Relaxed structures: Na2TlBiI6

One point defect at a time was put into Na2TlBiI6: Na vacancy (site 1 of 2); Tl-on-Na antisite (site 2 of 2); I vacancy (site 1 of 2). The perfect cell has 30 atoms. Its lattice was held, and the atoms relaxed.

A neutral Na vacancy (site 1 of 2) in Na2TlBiI6 (R3), 30-atom cell, spin-polarized, relaxed in r2SCAN:
29
Lattice="-8.0962 0 0 4.0481 -7.0115 0 0 0 22.3768" pbc="T T T"
I -2.896 -4.528 1.848
I -6.522 -2.239 1.848
I -2.726 -0.244 1.848
Tl 0 -4.674 3.031
Na -4.048 -2.337 4.013
I -1.424 -6.833 5.473
I 2.581 -4.828 5.473
I -1.157 -2.362 5.473
Bi 0 0 7.182
Na 0 -4.674 7.411
I 1.636 -6.846 9.106
I -2.699 -5.005 9.106
I 1.063 -2.171 9.106
Tl -4.048 -2.337 10.816
Na 0 0 11.452
I -1.249 -6.986 13.081
I 2.626 -4.601 13.081
I -1.377 -2.437 13.081
Bi 0 -4.674 14.797
Na -4.048 -2.337 14.984
I 1.102 -6.85 16.684
I -2.435 -4.541 16.684
I 1.333 -2.632 16.684
Tl 0 0 18.578
Na 0 -4.674 18.931
I -5.365 -4.574 20.643
I -1.453 -2.359 20.643
I -5.327 -0.079 20.643
Bi -4.048 -2.337 22.183

A neutral Na vacancy (site 1 of 2) in Na2TlBiI6 (R3), 30-atom cell, spin-polarized, relaxed in PBEsol:
29
Lattice="-8.015 0 0 4.0075 -6.9412 0 0 0 21.963" pbc="T T T"
I -2.861 -4.468 1.815
I -6.447 -2.23 1.815
I -2.715 -0.244 1.815
Tl 0 -4.627 3.017
Na -4.008 -2.314 3.948
I -1.421 -6.71 5.33
I 2.514 -4.816 5.33
I -1.093 -2.356 5.33
Bi 0 0 7.034
Na 0 -4.627 7.312
I 1.618 -6.818 8.946
I -2.706 -4.933 8.946
I 1.088 -2.131 8.946
Tl -4.008 -2.314 10.629
Na 0 0 11.266
I -1.196 -6.932 12.806
I 2.593 -4.511 12.806
I -1.397 -2.44 12.806
Bi 0 -4.627 14.518
Na -4.008 -2.314 14.74
I 1.135 -6.765 16.382
I -2.419 -4.542 16.382
I 1.283 -2.576 16.382
Tl 0 0 18.254
Na 0 -4.627 18.611
I -5.283 -4.57 20.253
I -1.416 -2.29 20.253
I -5.324 -0.081 20.253
Bi -4.008 -2.314 21.782

A neutral Tl-on-Na antisite (site 2 of 2) in Na2TlBiI6 (R3), 30-atom cell, relaxed in r2SCAN:
30
Lattice="-8.0962 0 0 4.0481 -7.0115 0 0 0 22.3768" pbc="T T T"
I -3.089 -4.561 1.774
I -6.453 -2.056 1.774
I -2.602 -0.395 1.774
Tl 0 -4.674 3.193
Na -4.048 -2.337 4.011
I -1.431 -6.929 5.508
I 2.668 -4.787 5.508
I -1.237 -2.307 5.508
Bi 0 0 7.191
Na 0 -4.674 7.301
I 1.577 -6.812 9.042
I -2.639 -4.971 9.042
I 1.062 -2.24 9.042
Tl -4.048 -2.337 10.696
Tl 0 0 11.548
I -1.023 -6.999 13.123
I 2.524 -4.398 13.123
I -1.502 -2.627 13.123
Bi 0 -4.674 14.875
Na -4.048 -2.337 15.06
I 1.042 -6.884 16.779
I -2.434 -4.472 16.779
I 1.392 -2.667 16.779
Tl 0 0 18.338
Na 0 -4.674 18.989
I -5.337 -4.643 20.589
I -1.407 -2.3 20.589
I -5.401 -0.068 20.589
Bi -4.048 -2.337 22.243
Na 0 0 22.371

A neutral Tl-on-Na antisite (site 2 of 2) in Na2TlBiI6 (R3), 30-atom cell, relaxed in PBEsol:
30
Lattice="-8.015 0 0 4.0075 -6.9412 0 0 0 21.963" pbc="T T T"
Na 0 0 0.009
I -3.039 -4.51 1.767
I -6.394 -2.054 1.767
I -2.589 -0.377 1.767
Tl 0 -4.627 3.143
Na -4.008 -2.314 3.978
I -1.427 -6.812 5.385
I 2.605 -4.771 5.385
I -1.179 -2.299 5.385
Bi 0 0 7.066
Na 0 -4.627 7.205
I 1.568 -6.762 8.917
I -2.633 -4.918 8.917
I 1.064 -2.202 8.917
Tl -4.008 -2.314 10.51
Tl 0 0 11.352
I -0.988 -6.936 12.826
I 2.494 -4.329 12.826
I -1.506 -2.617 12.826
Bi 0 -4.627 14.578
Na -4.008 -2.314 14.774
I 1.045 -6.808 16.473
I -2.411 -4.442 16.473
I 1.366 -2.632 16.473
Tl 0 0 17.986
Na 0 -4.627 18.656
I -5.239 -4.608 20.173
I -1.405 -2.233 20.173
I -5.379 -0.101 20.173
Bi -4.008 -2.314 21.833

A neutral I vacancy (site 1 of 2) in Na2TlBiI6 (R3), 30-atom cell, spin-polarized, relaxed in r2SCAN:
29
Lattice="-8.0962 0 0 4.0481 -7.0115 0 0 0 22.3768" pbc="T T T"
I -3.045 -4.517 1.816
I -6.438 -2.04 1.785
I -2.582 -0.338 1.79
Tl 0.037 -4.646 3.233
Na -4.06 -2.281 3.986
I -1.459 -6.893 5.63
I -1.267 -2.248 5.601
I 2.683 -4.681 5.677
Bi 4.01 -6.991 7.279
Na -0.071 -4.617 7.417
I 1.517 -6.769 9.117
I 0.88 -2.204 9.239
I -2.628 -5.123 9.359
Tl -4.065 -2.445 10.663
Na -0.351 -0.031 11.382
I -5.445 -4.551 13.004
I -1.544 -2.413 13.024
Bi -0.061 -4.78 14.618
Na -4.003 -2.546 15.14
I 1.134 -6.877 16.449
I -2.324 -4.616 16.666
I -6.551 -2.567 16.853
Tl 0.04 -0.075 18.288
Na 0.141 -4.656 18.814
I -5.292 -4.62 20.625
I -1.371 -2.336 20.603
I -5.328 -0.031 20.568
Bi -4.014 -2.311 22.219
Na -4.002 -6.982 22.371

A neutral I vacancy (site 1 of 2) in Na2TlBiI6 (R3), 30-atom cell, spin-polarized, relaxed in PBEsol:
29
Lattice="-8.015 0 0 4.0075 -6.9412 0 0 0 21.963" pbc="T T T"
Na -3.964 -6.913 0.001
I -2.99 -4.465 1.8
I -6.377 -2.04 1.774
I -2.576 -0.311 1.764
Tl 0.041 -4.596 3.198
Na -4.003 -2.248 3.943
I -1.431 -6.777 5.505
I -1.19 -2.222 5.463
I 2.643 -4.65 5.552
Bi -4.024 -6.907 7.159
Na -0.049 -4.553 7.296
I 1.52 -6.702 8.979
I 0.894 -2.166 9.11
I -2.575 -5.073 9.223
Tl -4.002 -2.415 10.434
Na -0.31 -0.021 11.245
I -5.416 -4.434 12.725
I -1.565 -2.436 12.765
Bi -0.064 -4.732 14.315
Na -3.98 -2.512 14.898
I 1.166 -6.801 16.141
I -2.332 -4.663 16.332
I 1.415 -2.536 16.484
Tl 0.006 -0.077 17.981
Na 0.114 -4.641 18.455
I -5.312 -0.064 20.149
I -5.212 -4.581 20.199
I -1.354 -2.307 20.209
Bi -3.977 -2.291 21.808
